Relaxed structures from a DFT study of F on O's site in Sc2O3 (Ia-3)

They can include metastable forms and reference structures, such as a clean host or a free molecule. Learned potentials proposed many of the starting structures, and made any amorphous part.

A periodic cell (FO47Sc32, charge +1), relaxed in r2SCAN:
80
Lattice="0 0 -9.8336 0 9.8336 0 9.8336 0 0" pbc="T T T"
Sc 7.36 2.099 -9.828
Sc 0.005 4.933 -9.82
Sc 2.467 7.712 -9.821
Sc 4.925 9.829 -9.832
O 3.517 1.284 -8.908
O 6.312 3.628 -8.902
O 1.398 6.206 -8.892
O 8.445 8.546 -8.907
O 8.9 1.388 -8.549
O 0.939 3.518 -8.547
O 5.856 6.306 -8.548
O 3.981 8.437 -8.548
O 6.204 0.934 -8.449
O 3.626 3.978 -8.45
O 8.547 5.856 -8.439
O 1.289 8.902 -8.442
Sc 4.925 2.472 -7.751
Sc 0.005 7.364 -7.744
Sc 2.111 4.915 -7.374
Sc 7.028 4.915 -7.378
Sc 2.811 9.823 -7.388
Sc 7.714 9.829 -7.397
Sc 0.003 2.455 -7.019
Sc 4.917 7.369 -7.029
O 1.304 0.934 -6.269
O 8.548 3.968 -6.304
O 3.627 5.856 -6.308
O 6.204 8.894 -6.31
O 4 1.4 -6.227
O 5.857 3.521 -6.213
O 0.936 6.313 -6.206
O 8.885 8.417 -6.22
O 8.446 1.266 -5.855
O 1.402 3.624 -5.855
O 6.311 6.202 -5.859
O 3.522 8.547 -5.862
Sc 2.553 2.132 -5.007
Sc 9.794 9.74 -5.006
Sc 7.372 2.802 -4.921
Sc 0.002 4.921 -4.92
Sc 4.926 4.923 -4.92
Sc 2.463 7.029 -4.92
Sc 7.351 7.713 -4.913
Sc 4.918 9.818 -4.919
O 6.291 1.287 -3.985
O 3.529 3.633 -3.994
O 8.439 6.201 -3.98
O 1.396 8.586 -3.973
F 0.901 1.433 -3.651
O 3.57 0.957 -3.551
O 8.924 3.496 -3.616
O 3.98 6.311 -3.629
O 5.851 8.44 -3.629
O 6.216 3.969 -3.529
O 1.289 5.87 -3.527
O 8.547 8.906 -3.545
Sc 4.911 2.462 -2.814
Sc 0 7.376 -2.809
Sc 7.018 0.005 -2.464
Sc 2.811 4.924 -2.463
Sc 7.723 4.926 -2.466
Sc 2.16 9.774 -2.413
Sc 4.93 7.358 -2.109
Sc 9.772 2.526 -2.028
O 8.54 0.949 -1.396
O 1.28 3.992 -1.389
O 6.211 5.849 -1.4
O 3.634 8.886 -1.397
O 5.845 1.39 -1.294
O 3.973 3.527 -1.299
O 8.896 6.312 -1.293
O 0.952 8.428 -1.282
O 1.393 1.292 -1.012
O 8.435 3.635 -0.924
O 3.527 6.206 -0.943
O 6.312 8.543 -0.946
Sc 0.002 0 -0.006
Sc 2.462 2.808 -0.01
Sc 4.917 4.917 -0.005
Sc 7.374 7.022 -0.002

A periodic cell (FO47Sc32, charge -1), relaxed in r2SCAN:
80
Lattice="0 0 -9.8336 0 9.8336 0 9.8336 0 0" pbc="T T T"
Sc 7.367 2.076 -9.803
Sc 7.378 7.029 -9.821
Sc 2.478 7.706 -9.805
Sc 0.019 9.82 -9.792
O 3.502 1.287 -8.921
O 6.316 3.622 -8.892
O 1.395 6.202 -8.889
O 8.459 8.531 -8.868
O 8.926 1.393 -8.527
O 0.948 3.52 -8.548
O 3.627 3.981 -8.458
O 5.859 6.294 -8.532
O 3.989 8.444 -8.544
O 6.201 0.932 -8.442
O 8.556 5.84 -8.419
O 1.301 8.875 -8.401
Sc 4.929 2.477 -7.734
Sc 9.827 7.372 -7.702
Sc 2.795 0.009 -7.379
Sc 2.128 4.93 -7.381
Sc 7.72 9.823 -7.376
Sc 7.035 4.882 -7.339
Sc 0.006 2.464 -7.019
Sc 4.921 7.369 -7.026
O 1.293 0.973 -6.254
O 8.566 3.971 -6.274
O 3.639 5.862 -6.3
O 6.189 8.884 -6.317
O 3.984 1.393 -6.238
O 5.825 3.535 -6.215
O 0.974 6.349 -6.205
O 8.876 8.45 -6.179
O 8.42 1.285 -5.94
O 1.431 3.656 -5.869
O 6.324 6.202 -5.853
O 3.499 8.549 -5.879
Sc 2.563 2.155 -5.01
Sc 4.964 4.91 -4.917
Sc 0.017 4.96 -4.929
Sc 2.47 7.057 -4.901
Sc 7.365 7.717 -4.902
Sc 4.893 9.807 -4.915
Sc 9.691 0.059 -4.847
Sc 7.519 2.713 -4.74
O 6.151 1.315 -4.077
O 3.543 3.653 -3.989
O 8.447 6.213 -3.987
O 1.39 8.622 -3.937
F 1.046 1.515 -3.653
O 9.034 3.669 -3.593
O 4.002 6.331 -3.624
O 5.857 8.468 -3.63
O 3.568 0.952 -3.543
O 6.249 3.974 -3.502
O 1.315 5.905 -3.529
O 8.541 8.799 -3.496
Sc 4.907 2.469 -2.827
Sc 0.016 7.378 -2.79
Sc 7.124 0.166 -2.581
Sc 2.806 4.935 -2.452
Sc 7.759 4.941 -2.455
Sc 2.166 9.783 -2.402
Sc 9.627 2.371 -2.125
Sc 4.972 7.392 -2.1
O 1.294 4.014 -1.388
O 6.223 5.852 -1.385
O 3.645 8.889 -1.393
O 5.855 1.412 -1.312
O 3.978 3.535 -1.298
O 8.909 6.309 -1.274
O 8.515 0.833 -1.217
O 0.975 8.413 -1.25
O 1.363 1.283 -1.016
O 8.423 3.595 -0.934
O 3.547 6.213 -0.93
O 6.309 8.533 -0.895
Sc 2.436 2.813 -0.043
Sc 0.012 4.899 -0.01
Sc 4.931 4.914 -0.002
Sc 4.952 9.828 -0.017

A periodic cell (FO47Sc32, charge -1), relaxed in r2SCAN:
80
Lattice="0 0 -9.8336 0 9.8336 0 9.8336 0 0" pbc="T T T"
Sc 9.83 4.905 -9.82
O 3.537 1.264 -8.934
O 6.335 3.595 -8.949
O 1.4 6.192 -8.899
O 8.456 8.526 -8.943
O 8.905 1.362 -8.587
O 0.943 3.486 -8.564
O 5.864 6.276 -8.589
O 3.99 8.431 -8.574
O 6.221 0.909 -8.493
O 3.649 3.951 -8.484
O 1.299 8.886 -8.457
O 8.55 5.855 -8.446
Sc 4.932 2.436 -7.754
Sc 0.03 7.334 -7.755
Sc 2.817 0.005 -7.385
Sc 2.132 4.899 -7.406
Sc 7.059 4.871 -7.413
Sc 7.712 9.793 -7.437
Sc 0.016 2.421 -7.061
Sc 4.933 7.35 -7.075
O 3.662 5.844 -6.359
O 1.29 0.904 -6.276
O 5.896 3.5 -6.261
O 8.573 3.909 -6.338
O 8.866 8.361 -6.262
O 6.206 8.869 -6.342
O 4.008 1.374 -6.242
O 0.975 6.283 -6.223
O 1.434 3.593 -5.972
O 8.444 1.211 -5.9
O 6.352 6.184 -5.926
O 3.529 8.523 -5.898
Sc 9.801 9.673 -5.057
Sc 7.387 2.764 -4.962
Sc 4.977 4.913 -4.962
Sc 4.896 9.819 -4.961
Sc 2.479 7.004 -4.949
Sc 7.361 7.664 -4.932
Sc 2.398 2.19 -4.832
Sc 0.127 4.771 -4.83
O 3.71 3.577 -4.142
O 6.301 1.245 -4.02
O 8.453 6.159 -3.986
O 1.408 8.544 -4.014
F 0.75 1.191 -3.656
O 8.838 3.441 -3.656
O 3.988 6.256 -3.674
O 5.849 8.401 -3.663
O 6.238 3.953 -3.559
O 8.545 8.851 -3.588
O 3.571 0.915 -3.55
O 1.304 5.922 -3.535
Sc 4.944 2.431 -2.865
Sc 9.832 7.343 -2.831
Sc 2.728 4.711 -2.63
Sc 7.734 4.883 -2.494
Sc 7.044 9.803 -2.494
Sc 2.155 9.743 -2.442
Sc 0.153 2.606 -2.168
Sc 4.902 7.301 -2.145
O 8.562 0.895 -1.436
O 3.986 3.476 -1.356
O 6.217 5.822 -1.435
O 3.638 8.859 -1.421
O 5.871 1.356 -1.334
O 1.325 4.075 -1.259
O 8.891 6.3 -1.301
O 0.958 8.405 -1.306
O 1.428 1.282 -1.03
O 8.488 3.613 -0.973
O 6.308 8.508 -0.979
O 3.55 6.187 -0.94
Sc 7.412 2.083 -0.068
Sc 4.91 4.89 -0.064
Sc 0.006 9.826 -0.061
Sc 2.479 2.803 -0.027
Sc 7.378 7.004 -0.031
Sc 2.478 7.672 -0.018
Sc 4.936 9.81 -0.035

A periodic cell (FO95Sc64, charge +1), relaxed in r2SCAN:
160
Lattice="-9.8336 -9.8336 0 -9.8336 0 -9.8336 0 -9.8336 -9.8336" pbc="T T T"
O -11.231 -11.122 -18.727
O -13.813 -13.358 -18.38
O -16.038 -15.688 -18.275
Sc -12.643 -14.749 -17.209
Sc -11.96 -9.831 -17.227
Sc -14.758 -12.293 -16.86
Sc -9.835 -7.378 -16.858
O -16.042 -13.812 -16.144
O -13.464 -10.775 -16.146
O -8.533 -8.898 -16.099
O -15.671 -18.266 -16.049
O -13.816 -16.14 -16.044
O -10.782 -11.245 -16.048
O -18.268 -16.048 -15.687
O -13.359 -13.461 -15.691
O -11.216 -8.563 -15.684
Sc -12.296 -16.858 -14.752
Sc -14.746 -14.741 -14.75
Sc -17.21 -12.64 -14.752
Sc -9.872 -9.925 -14.835
Sc -7.285 -7.7 -14.833
Sc -9.84 -14.745 -14.749
Sc -12.321 -11.95 -14.74
O -13.377 -18.38 -13.812
O -16.143 -16.034 -13.819
O -11.234 -13.453 -13.808
O -8.44 -11.081 -13.805
O -13.359 -8.545 -13.816
O -10.775 -16.14 -13.464
O -15.689 -13.354 -13.46
O -13.814 -11.227 -13.46
F -8.935 -8.408 -13.484
O -10.745 -6.339 -13.451
O -13.466 -15.692 -13.355
O -18.381 -13.815 -13.358
O -8.546 -13.794 -13.356
O -11.115 -10.757 -13.37
O -6.265 -8.876 -13.378
Sc -14.752 -17.204 -12.64
Sc -9.839 -12.296 -12.637
Sc -11.945 -14.751 -12.29
Sc -16.857 -14.736 -12.292
Sc -12.649 -9.83 -12.297
Sc -2.812 -9.834 -12.291
Sc -11.947 -4.904 -12.299
Sc -7.674 -9.897 -12.244
Sc -9.835 -17.206 -11.943
Sc -14.751 -12.29 -11.936
Sc -4.904 -12.31 -11.946
Sc -9.892 -7.314 -11.864
O -11.128 -18.725 -11.228
O -8.545 -15.687 -11.227
O -13.464 -13.812 -11.227
O -16.041 -10.77 -11.227
O -6.196 -10.781 -11.228
O -11.12 -8.887 -11.23
O -8.552 -5.848 -11.223
O -10.773 -13.353 -11.121
O -18.732 -11.226 -11.119
O -8.883 -11.24 -11.115
O -13.811 -8.441 -11.124
O -3.988 -8.443 -11.124
O -5.862 -6.305 -11.128
O -10.773 -3.523 -11.121
O -11.229 -16.036 -10.772
O -16.147 -13.459 -10.771
O -6.304 -13.461 -10.77
O -13.353 -11.12 -10.775
O -3.526 -11.126 -10.773
O -8.438 -8.54 -10.847
O -11.228 -6.201 -10.761
Sc -9.838 -19.661 -9.838
Sc -7.378 -16.861 -9.836
Sc -9.838 -14.754 -9.833
Sc -14.75 -14.747 -9.832
Sc -12.295 -12.643 -9.832
Sc -7.373 -11.959 -9.812
Sc -17.207 -11.938 -9.839
Sc -14.752 -9.838 -9.839
Sc -9.831 -9.842 -9.832
Sc -4.908 -9.832 -9.824
Sc -12.306 -7.739 -9.824
Sc -2.462 -7.718 -9.839
Sc -7.371 -7.022 -9.838
Sc -9.825 -4.897 -9.822
Sc -12.294 -2.809 -9.832
O -8.441 -13.466 -8.891
O -11.222 -11.119 -8.903
O -16.143 -8.547 -8.894
O -6.322 -8.548 -8.906
O -13.352 -6.208 -8.9
O -3.528 -6.205 -8.896
O -8.44 -3.625 -8.893
O -10.767 -8.444 -8.552
O -8.897 -6.312 -8.55
O -8.896 -16.148 -8.543
O -13.814 -13.358 -8.545
O -15.692 -11.225 -8.544
O -5.856 -11.226 -8.547
O -0.947 -8.439 -8.543
O -11.124 -13.813 -8.439
O -8.547 -10.772 -8.441
O -13.461 -8.897 -8.443
O -3.636 -8.894 -8.442
O -6.21 -5.855 -8.444
O -11.119 -3.977 -8.441
O -8.549 -0.932 -8.436
Sc -9.84 -12.295 -7.724
Sc -14.741 -7.366 -7.744
Sc -4.924 -7.369 -7.727
Sc -9.827 -2.467 -7.739
Sc -7.727 -14.749 -7.38
Sc -16.858 -9.844 -7.388
Sc -11.941 -9.837 -7.374
Sc -7.031 -9.831 -7.372
Sc -7.722 -4.919 -7.371
Sc -2.81 -4.919 -7.375
Sc -9.836 -7.373 -7.025
Sc -4.916 -2.465 -7.028
O -13.466 -10.771 -6.306
O -8.55 -8.892 -6.31
O -11.124 -5.851 -6.31
O -1.285 -5.867 -6.306
O -6.208 -3.976 -6.305
O -8.898 -13.364 -6.205
O -10.774 -11.227 -6.207
O -5.859 -8.438 -6.21
O -3.976 -6.317 -6.206
O -8.896 -3.514 -6.204
O -6.314 -11.12 -5.857
O -11.232 -8.544 -5.857
O -8.446 -6.199 -5.854
O -3.524 -3.629 -5.856
O -6.311 -1.283 -5.856
Sc -9.83 -14.747 -4.921
Sc -12.289 -11.946 -4.922
Sc -9.835 -9.834 -4.916
Sc -4.923 -9.831 -4.92
Sc -7.379 -7.723 -4.917
Sc -2.463 -7.03 -4.919
Sc -4.915 -4.92 -4.92
Sc -7.373 -2.805 -4.918
Sc -4.91 -0.015 -4.913
O -8.443 -11.123 -3.978
O -6.31 -6.202 -3.978
O -1.394 -3.639 -3.979
O -8.899 -8.439 -3.63
O -5.855 -3.522 -3.631
O -3.984 -1.396 -3.631
O -11.128 -10.776 -3.523
O -6.208 -8.892 -3.526
O -3.617 -5.859 -3.528
Sc -9.832 -12.289 -2.809
Sc -4.92 -7.375 -2.811
Sc -7.727 -9.832 -2.462
Sc -7.025 -4.915 -2.458
O -3.625 -3.983 -1.396
O -5.855 -6.311 -1.289
O -8.443 -8.545 -0.94
Sc -4.919 -4.919 -0.001

A periodic cell (FO95Sc64, charge -1), relaxed in r2SCAN:
160
Lattice="-9.8336 -9.8336 0 -9.8336 0 -9.8336 0 -9.8336 -9.8336" pbc="T T T"
O -11.234 -11.125 -18.737
O -13.826 -13.37 -18.387
O -16.036 -15.699 -18.28
Sc -12.644 -14.768 -17.217
Sc -11.968 -9.846 -17.231
Sc -14.757 -12.302 -16.865
Sc -9.837 -7.39 -16.87
O -16.023 -13.809 -16.158
O -13.781 -16.15 -16.052
O -10.812 -11.283 -16.065
O -13.474 -10.775 -16.144
O -8.56 -8.91 -16.08
O -15.676 -18.278 -16.04
O -18.248 -16.062 -15.787
O -13.333 -13.459 -15.719
O -11.234 -8.598 -15.696
Sc -9.876 -9.971 -14.858
Sc -12.289 -16.866 -14.751
Sc -14.712 -14.732 -14.753
Sc -4.945 -9.824 -14.761
Sc -17.214 -12.645 -14.747
Sc -12.327 -11.962 -14.739
Sc -14.759 -9.847 -14.745
Sc -7.443 -7.619 -14.643
Sc -9.726 -5.046 -14.636
O -15.978 -16.069 -13.928
O -13.371 -18.392 -13.814
O -11.233 -13.473 -13.808
O -8.439 -11.13 -13.807
O -13.37 -8.564 -13.816
O -10.758 -16.153 -13.461
O -15.693 -13.384 -13.477
O -13.826 -11.246 -13.463
O -10.863 -6.371 -13.451
O -13.42 -15.697 -13.353
O -11.128 -10.798 -13.379
F -9.084 -8.628 -13.447
O -8.548 -13.817 -13.348
O -18.377 -13.735 -13.334
O -6.274 -8.897 -13.349
Sc -14.742 -17.215 -12.661
Sc -9.841 -12.306 -12.638
Sc -16.949 -14.921 -12.417
Sc -11.934 -14.762 -12.286
Sc -12.634 -9.839 -12.286
Sc -2.82 -9.849 -12.297
Sc -11.959 -4.928 -12.295
Sc -7.687 -9.901 -12.242
Sc -9.711 -7.211 -11.963
Sc -9.833 -17.221 -11.939
Sc -14.786 -12.334 -11.943
Sc -4.909 -12.316 -11.941
O -11.128 -18.738 -11.233
O -8.547 -15.696 -11.233
O -13.46 -13.825 -11.23
O -16.044 -10.778 -11.227
O -6.203 -10.795 -11.221
O -11.12 -8.92 -11.23
O -10.771 -13.36 -11.117
O -18.733 -11.232 -11.113
O -8.889 -11.245 -11.113
O -3.981 -8.459 -11.125
O -13.811 -8.45 -11.127
O -5.862 -6.341 -11.146
O -8.525 -5.75 -11.058
O -10.792 -3.519 -11.1
O -11.227 -16.049 -10.77
O -16.146 -13.467 -10.756
O -6.314 -13.474 -10.769
O -13.364 -11.137 -10.773
O -3.532 -11.133 -10.768
O -8.42 -8.533 -10.831
O -11.205 -6.195 -10.767
Sc -14.778 -14.749 -9.865
Sc -9.846 -9.82 -9.854
Sc -12.268 -7.738 -9.86
Sc -7.375 -16.869 -9.833
Sc -9.836 -14.762 -9.83
Sc -12.301 -12.651 -9.828
Sc -17.2 -11.963 -9.837
Sc -7.381 -11.962 -9.812
Sc -14.752 -9.846 -9.834
Sc -4.919 -9.836 -9.832
Sc -2.465 -7.731 -9.842
Sc -7.374 -7.012 -9.823
Sc -14.751 -4.939 -9.831
Sc -9.855 -4.911 -9.789
Sc -12.3 -2.817 -9.83
Sc -9.831 -0.009 -9.835
O -8.447 -13.471 -8.902
O -11.224 -11.131 -8.895
O -16.147 -8.553 -8.893
O -6.318 -8.556 -8.895
O -13.348 -6.217 -8.912
O -3.529 -6.218 -8.899
O -8.443 -3.624 -8.859
O -8.904 -16.162 -8.573
O -0.954 -8.451 -8.551
O -13.815 -13.37 -8.544
O -15.693 -11.226 -8.535
O -5.855 -11.233 -8.547
O -10.765 -8.449 -8.545
O -8.902 -6.323 -8.501
O -11.121 -13.824 -8.436
O -8.546 -10.783 -8.438
O -13.455 -8.907 -8.449
O -3.641 -8.906 -8.445
O -6.211 -5.86 -8.44
O -11.139 -3.96 -8.412
O -8.554 -0.928 -8.424
Sc -9.831 -12.313 -7.704
Sc -14.748 -7.39 -7.716
Sc -4.925 -7.374 -7.731
Sc -9.827 -2.473 -7.74
Sc -7.721 -14.75 -7.381
Sc -11.945 -9.848 -7.378
Sc -7.032 -9.841 -7.372
Sc -7.731 -4.926 -7.363
Sc -2.796 -4.939 -7.369
Sc -16.862 -9.817 -7.348
Sc -9.835 -7.387 -7.011
Sc -4.917 -2.467 -7.026
O -13.467 -10.785 -6.305
O -8.549 -8.905 -6.305
O -11.115 -5.86 -6.308
O -1.283 -5.905 -6.305
O -6.21 -3.986 -6.305
O -8.878 -13.381 -6.197
O -10.777 -11.241 -6.199
O -5.858 -8.444 -6.206
O -3.992 -6.319 -6.212
O -8.899 -3.521 -6.192
O -6.316 -11.124 -5.861
O -11.234 -8.558 -5.854
O -3.523 -3.646 -5.855
O -6.318 -1.299 -5.85
O -8.441 -6.211 -5.835
Sc -12.286 -11.972 -4.908
Sc -9.84 -9.847 -4.912
Sc -7.38 -7.739 -4.911
Sc -2.469 -7.05 -4.926
Sc -9.837 -4.924 -4.913
Sc -4.918 -4.931 -4.919
Sc -7.371 -2.823 -4.912
O -8.443 -11.106 -3.982
O -6.32 -6.216 -3.979
O -1.393 -3.657 -3.954
O -8.903 -8.446 -3.626
O -5.858 -3.535 -3.625
O -3.99 -1.406 -3.626
O -11.134 -10.779 -3.525
O -6.214 -8.905 -3.522
O -3.657 -5.865 -3.525
Sc -9.844 -12.303 -2.801
Sc -4.921 -7.39 -2.812
Sc -7.732 -9.848 -2.456
Sc -7.025 -4.931 -2.456
O -3.638 -3.991 -1.396
O -5.858 -6.324 -1.293
O -8.443 -8.553 -0.938

A periodic cell (FO47Sc32, charge +1), relaxed in HSE06:
80
Lattice="0 0 -9.8336 0 9.8336 0 9.8336 0 0" pbc="T T T"
Sc 7.362 2.097 -9.829
Sc 0.006 4.933 -9.82
Sc 2.465 7.712 -9.824
Sc 4.927 9.83 -9.831
O 3.52 1.287 -8.907
O 6.306 3.619 -8.9
O 1.392 6.209 -8.89
O 8.448 8.543 -8.901
O 6.208 0.938 -8.454
O 8.897 1.383 -8.547
O 0.942 3.523 -8.545
O 3.625 3.973 -8.452
O 5.859 6.301 -8.546
O 3.976 8.443 -8.549
O 8.544 5.856 -8.444
O 1.29 8.901 -8.445
Sc 4.923 2.469 -7.747
Sc 0.003 7.361 -7.745
Sc 2.112 4.917 -7.377
Sc 7.024 4.912 -7.378
Sc 2.813 9.823 -7.39
Sc 7.714 9.831 -7.395
Sc -0.001 2.459 -7.025
Sc 4.914 7.368 -7.032
O 1.304 0.941 -6.263
O 8.545 3.966 -6.295
O 3.625 5.858 -6.305
O 6.206 8.889 -6.308
O 3.99 1.395 -6.226
O 5.857 3.524 -6.214
O 0.94 6.309 -6.209
O 8.888 8.426 -6.224
O 8.457 1.27 -5.856
O 1.395 3.62 -5.86
O 6.306 6.207 -5.862
O 3.526 8.545 -5.864
Sc 2.554 2.138 -5.005
Sc 9.793 9.741 -5.004
Sc 7.366 2.799 -4.922
Sc 0.005 4.924 -4.92
Sc 4.926 4.922 -4.923
Sc 2.464 7.024 -4.921
Sc 7.356 7.715 -4.916
Sc 4.921 9.819 -4.924
O 6.286 1.284 -3.978
O 3.536 3.632 -3.988
O 8.443 6.203 -3.977
O 1.388 8.583 -3.971
O 3.567 0.958 -3.557
F 0.9 1.429 -3.649
O 8.918 3.503 -3.616
O 3.98 6.308 -3.628
O 5.855 8.443 -3.63
O 6.219 3.971 -3.534
O 1.293 5.875 -3.53
O 8.55 8.901 -3.548
Sc 4.915 2.464 -2.815
Sc 9.831 7.371 -2.805
Sc 2.813 4.929 -2.46
Sc 7.722 4.93 -2.462
Sc 7.021 9.832 -2.462
Sc 2.16 9.771 -2.413
Sc 4.93 7.359 -2.107
Sc 9.773 2.528 -2.028
O 8.542 0.953 -1.396
O 1.282 3.988 -1.387
O 6.21 5.852 -1.393
O 3.634 8.887 -1.393
O 5.85 1.384 -1.298
O 3.97 3.53 -1.303
O 8.893 6.307 -1.291
O 0.953 8.436 -1.286
O 1.387 1.295 -1.016
O 8.443 3.631 -0.928
O 3.534 6.209 -0.942
O 6.307 8.541 -0.946
Sc 2.463 2.813 -0.009
Sc 4.916 4.916 -0.002
Sc 7.374 7.022 -0.003
Sc 9.83 9.829 -0.006

A periodic cell (FO47Sc32, charge -1), relaxed in HSE06:
80
Lattice="0 0 -9.8336 0 9.8336 0 9.8336 0 0" pbc="T T T"
Sc 9.832 4.901 -9.823
O 3.539 1.265 -8.932
O 6.334 3.594 -8.949
O 1.396 6.197 -8.899
O 8.459 8.521 -8.937
O 8.905 1.358 -8.586
O 0.946 3.489 -8.562
O 5.869 6.272 -8.583
O 3.993 8.432 -8.569
O 6.226 0.909 -8.5
O 3.645 3.95 -8.491
O 8.55 5.851 -8.45
O 1.3 8.888 -8.461
Sc 4.935 2.434 -7.764
Sc 0.029 7.332 -7.757
Sc 2.822 0.002 -7.382
Sc 2.127 4.9 -7.407
Sc 7.057 4.871 -7.411
Sc 7.715 9.797 -7.437
Sc 0.015 2.422 -7.062
Sc 4.932 7.347 -7.069
O 3.658 5.842 -6.353
O 1.291 0.909 -6.269
O 4.022 1.358 -6.26
O 5.896 3.505 -6.264
O 8.574 3.904 -6.334
O 8.871 8.369 -6.264
O 6.211 8.865 -6.341
O 0.979 6.279 -6.225
O 1.432 3.593 -5.978
O 8.447 1.214 -5.901
O 6.346 6.183 -5.919
O 3.534 8.519 -5.895
Sc 9.8 9.676 -5.057
Sc 7.387 2.769 -4.962
Sc 4.971 4.91 -4.957
Sc 4.899 9.819 -4.964
Sc 2.478 7.002 -4.947
Sc 7.362 7.666 -4.933
Sc 2.406 2.207 -4.838
Sc 0.13 4.765 -4.829
O 3.71 3.575 -4.136
O 6.293 1.251 -4.018
O 8.457 6.159 -3.981
O 1.404 8.543 -4.011
O 8.831 3.451 -3.653
O 3.985 6.253 -3.672
O 5.852 8.403 -3.661
O 3.563 0.919 -3.558
F 0.751 1.184 -3.65
O 6.24 3.951 -3.562
O 8.542 8.849 -3.594
O 1.304 5.921 -3.54
Sc 4.94 2.431 -2.867
Sc 0 7.342 -2.837
Sc 2.717 4.703 -2.632
Sc 7.731 4.888 -2.494
Sc 7.037 9.802 -2.493
Sc 2.157 9.743 -2.44
Sc 0.151 2.614 -2.172
Sc 4.902 7.298 -2.141
O 8.549 0.886 -1.426
O 3.982 3.481 -1.36
O 6.22 5.824 -1.429
O 3.636 8.859 -1.418
O 5.87 1.352 -1.336
O 1.324 4.067 -1.257
O 8.893 6.296 -1.305
O 0.963 8.414 -1.31
O 1.423 1.287 -1.038
O 8.489 3.617 -0.975
O 6.305 8.506 -0.975
O 3.561 6.2 -0.929
Sc 7.413 2.079 -0.072
Sc 4.91 4.893 -0.063
Sc 0.002 9.827 -0.06
Sc 2.48 2.804 -0.027
Sc 7.38 7 -0.031
Sc 2.483 7.68 -0.014
Sc 4.935 9.809 -0.032

A periodic cell (FO47Sc32, net moment 1 μB), relaxed in HSE06:
80
Lattice="0 0 -9.8336 0 9.8336 0 9.8336 0 0" pbc="T T T"
Sc 7.357 2.102 -9.831
Sc 0.006 4.954 -9.802
Sc 7.391 7.028 -9.817
Sc 2.463 7.721 -9.83
Sc 4.913 9.831 -9.819
O 3.513 1.284 -8.906
O 6.302 3.623 -8.899
O 1.411 6.221 -8.881
O 8.46 8.557 -8.908
O 8.888 1.395 -8.564
O 6.2 0.941 -8.456
O 0.94 3.527 -8.548
O 3.624 3.971 -8.456
O 5.864 6.3 -8.544
O 3.97 8.428 -8.536
O 1.299 8.946 -8.528
O 8.549 5.86 -8.434
Sc 4.91 2.458 -7.746
Sc 0.071 7.432 -7.694
Sc 2.102 4.908 -7.372
Sc 7.032 4.918 -7.375
Sc 7.701 9.829 -7.39
Sc 2.769 9.762 -7.33
Sc 9.827 2.452 -7.023
Sc 4.922 7.373 -7.02
O 1.315 1.005 -6.287
O 8.537 3.956 -6.293
O 3.614 5.865 -6.32
O 6.194 8.904 -6.306
O 3.993 1.39 -6.218
O 5.853 3.52 -6.213
O 0.899 6.224 -6.213
O 8.788 8.385 -6.241
O 8.457 1.255 -5.887
O 6.3 6.202 -5.859
O 1.398 3.62 -5.85
O 3.596 8.541 -5.826
Sc 0.07 9.645 -5.1
Sc 2.554 2.145 -5.005
Sc 2.399 7.067 -4.987
Sc 7.379 2.781 -4.929
Sc 0 4.903 -4.913
Sc 4.913 4.937 -4.921
Sc 7.355 7.713 -4.909
Sc 4.932 9.823 -4.916
O 6.299 1.289 -3.97
O 3.537 3.639 -3.989
O 8.433 6.184 -3.967
O 1.417 8.582 -3.904
F 0.923 1.431 -3.661
O 8.908 3.486 -3.611
O 3.979 6.316 -3.631
O 5.859 8.452 -3.617
O 8.558 8.869 -3.553
O 3.579 0.97 -3.545
O 6.215 3.971 -3.534
O 1.282 5.878 -3.54
Sc 4.918 2.466 -2.809
Sc 9.829 7.378 -2.797
Sc 2.808 4.945 -2.478
Sc 7.717 4.925 -2.462
Sc 7.038 9.827 -2.472
Sc 2.162 9.782 -2.41
Sc 4.929 7.361 -2.112
Sc 9.778 2.529 -2.033
O 8.537 0.965 -1.409
O 1.282 4.001 -1.386
O 6.215 5.855 -1.388
O 3.636 8.89 -1.389
O 5.847 1.383 -1.294
O 3.97 3.539 -1.303
O 8.892 6.308 -1.286
O 0.949 8.436 -1.286
O 1.382 1.309 -1.024
O 8.446 3.637 -0.923
O 3.535 6.211 -0.948
O 6.312 8.543 -0.94
Sc 9.825 0.001 -0.022
Sc 2.463 2.809 -0.008
Sc 4.917 4.92 -0.002
